Relaxed structures: Ga2AlN3

Shear strain was applied to Ga2AlN3 between [0001] and [11-20]. The strain is the decrease of the right angle between them, in hundredths of a radian. Only the atoms relaxed in the strained cells.

Ga2AlN3 (P63mc), relaxed in PBEsol (VASP):
{"group": "P6_3mc", "cell": {"a": 3.158, "c": 15.376}, "sites": [["Al", "2b", "1/3", "2/3", 0.9991], ["Ga", "2b", "1/3", "2/3", 0.3343], ["Ga", "2b", "1/3", "2/3", 0.6651], ["N", "2b", "1/3", "2/3", 0.1225], ["N", "2b", "1/3", "2/3", 0.4618], ["N", "2b", "1/3", "2/3", 0.7922]]}

Ga2AlN3 (P63mc), relaxed in r2SCAN (GPAW):
{"group": "P6_3mc", "cell": {"a": 3.179, "c": 15.471}, "sites": [["Al", "2b", "1/3", "2/3", 0.9992], ["Ga", "2b", "1/3", "2/3", 0.3347], ["Ga", "2b", "1/3", "2/3", 0.6648], ["N", "2b", "1/3", "2/3", 0.1214], ["N", "2b", "1/3", "2/3", 0.4628], ["N", "2b", "1/3", "2/3", 0.7921]]}

Ga2AlN3 (P63mc), +1.12% shear strain between [0001] and [11-20], relaxed in PBEsol (VASP):
{"group": "Cc", "cell": {"a": 3.158, "b": 5.469, "c": 15.377, "beta": 90.64}, "sites": [["Al", "4a", 0.4997, 0.1667, 0.5009], ["Ga", "4a", 0.4989, 0.1667, 0.8349], ["Ga", "4a", 0.4993, 0.1667, 0.1657], ["N", "4a", 0.0005, 0.3334, 0.8775], ["N", "4a", 0.0008, 0.3333, 0.2078], ["N", "4a", 0.0009, 0.3334, 0.5382]]}

Ga2AlN3 (P63mc), +2.25% shear strain between [0001] and [11-20], relaxed in PBEsol (VASP):
{"group": "Cc", "cell": {"a": 3.158, "b": 5.469, "c": 15.377, "beta": 91.29}, "sites": [["Al", "4a", 0.4994, 0.1667, 0.5009], ["Ga", "4a", 0.4977, 0.1667, 0.8349], ["Ga", "4a", 0.4985, 0.1667, 0.1657], ["N", "4a", 0.001, 0.3334, 0.8775], ["N", "4a", 0.0016, 0.3334, 0.2078], ["N", "4a", 0.0018, 0.3334, 0.5383]]}

Ga2AlN3 (P63mc), +3.38% shear strain between [0001] and [11-20], relaxed in PBEsol (VASP):
{"group": "Cc", "cell": {"a": 3.158, "b": 5.469, "c": 15.379, "beta": 91.94}, "sites": [["Al", "4a", 0.4992, 0.1667, 0.5008], ["Ga", "4a", 0.4965, 0.1668, 0.8349], ["Ga", "4a", 0.4977, 0.1666, 0.1657], ["N", "4a", 0.0015, 0.3336, 0.8775], ["N", "4a", 0.0024, 0.3334, 0.2078], ["N", "4a", 0.0028, 0.3335, 0.5383]]}

Ga2AlN3 (P63mc), +3.38% shear strain between [0001] and [11-20], relaxed in r2SCAN (GPAW):
{"group": "Cc", "cell": {"a": 3.179, "b": 5.506, "c": 15.473, "beta": 91.94}, "sites": [["Al", "4a", 0.4996, 0.1666, 0.5008], ["Ga", "4a", 0.4958, 0.1668, 0.8352], ["Ga", "4a", 0.4979, 0.1667, 0.1652], ["N", "4a", 0.001, 0.3335, 0.8786], ["N", "4a", 0.0027, 0.3335, 0.5373], ["N", "4a", 0.0029, 0.3335, 0.2079]]}
